Computed properties of Zr4Al (I4/m)

The starting structure is a calculated one from the Alexandria database (agm003193248).

The geometry is from r2SCAN (our DFT code, 500 eV cutoff) under symmetry constraints. Single-point runs followed with the hybrid HSE06 (our DFT code). Values from PBEsol (our DFT code) and the machine-learned potential MACE-MPA-0 follow a separate relaxation.

Computing times, on virtual CPUs of a shared AMD EPYC server
Method | k-points | One run
r2SCAN (our DFT code) | 10×10×10 | 57 s on 1 CPU
r2SCAN (VASP) | 10×10×10 | not given
PBEsol (our DFT code) | 10×10×10 | 45 s on 1 CPU
r2SCAN-L (VASP) | 10×10×10 | not given
r2SCAN+SOC (our DFT code) | 10×10×10 | 75 s on 2 CPUs
HSE06 (our DFT code) | 10×10×10 | 73 s on 12 CPUs
MACE-MPA-0 | n/a | under 1 s on 1 CPU
One run is the wall time to compute the 5-atom cell from scratch, at fixed geometry with those k-points, plus any analysis of its bands, orbitals and charges, which differs between methods.

HSE06 tends to make a metal's bands too wide and its moments too large, so a GGA is often nearer to measurement. The density of states is a broadened average over interpolated bands, and can be 20% or more from the value at the Fermi level itself.

The crystal is tetragonal (I4/m). Its primitive cell in JSON:
{"lattice_angstrom": [[-3.5411, 3.5411, 2.1608], [3.5411, -3.5411, 2.1608], [3.5411, 3.5411, -2.1608]], "species": ["Al", "Zr", "Zr", "Zr", "Zr"], "fractional": [[0.0, 0.0, 0.0], [0.1997, 0.3892, 0.589], [0.8003, 0.6108, 0.411], [0.6108, 0.1997, 0.8105], [0.3892, 0.8003, 0.1895]]}

At 0 K, PBEsol finds no imaginary vibration at the zone centre.

Property | Method and value
Formation energy (eV/atom) | r2SCAN gives −0.187, PBEsol gives −0.188, MACE-MPA-0 gives −0.188
Volume per atom (Å³) | r2SCAN gives 21.68, PBEsol gives 20.88, MACE-MPA-0 gives 21.32
Bulk modulus (GPa) | PBEsol gives 101, MACE-MPA-0 gives 102
Density of states at E_F (states/eV per atom) | r2SCAN gives 1.19, HSE06 gives 0.99, PBEsol gives 1.23
Shear modulus (GPa) | PBEsol gives 39, MACE-MPA-0 gives 35
Debye temperature from elasticity (K) | PBEsol gives 302, MACE-MPA-0 gives 290

It has no band gap in r2SCAN, and the states at the Fermi level are mainly Zr d. It has none in HSE06 either.